Relaxed structures: Ga4SbAs3

In Ga4SbAs3, every Ga atom was replaced by Al or In. Each began in the structure of Ga4SbAs3, and the atoms and the lattice relaxed within its symmetry.

Al4SbAs3 (P-43m), held on the lattice of Ga4SbAs3, relaxed in PBE (Quantum ESPRESSO):
{"group": "P-43m", "cell": {"a": 5.875}, "sites": [["Al", "4e", 0.2411, 0.2411, 0.7589], ["As", "3d", 0, 0, 0.5], ["Sb", "1b", 0.5, 0.5, 0.5]]}
